Relaxed structures: NiSi

Biaxial strain was applied to NiSi in the (001) plane. Positive strain is tensile. The atoms and the rest of the lattice relaxed, so that the only stress is the imposed one.

NiSi (Pnma), +3% biaxial strain in the (001) plane, relaxed in PBE:
{"group": "Pnma", "cell": {"a": 5.354, "b": 3.438, "c": 5.48}, "sites": [["Ni", "4c", 0.007, 0.25, 0.813], ["Si", "4c", 0.1795, 0.25, 0.4125]]}

NiSi (Pnma), +3% biaxial strain in the (001) plane, other dimensions held, relaxed in PBE:
{"group": "Pnma", "cell": {"a": 5.354, "b": 3.438, "c": 5.637}, "sites": [["Ni", "4c", 0.0054, 0.25, 0.8104], ["Si", "4c", 0.1811, 0.25, 0.4161]]}
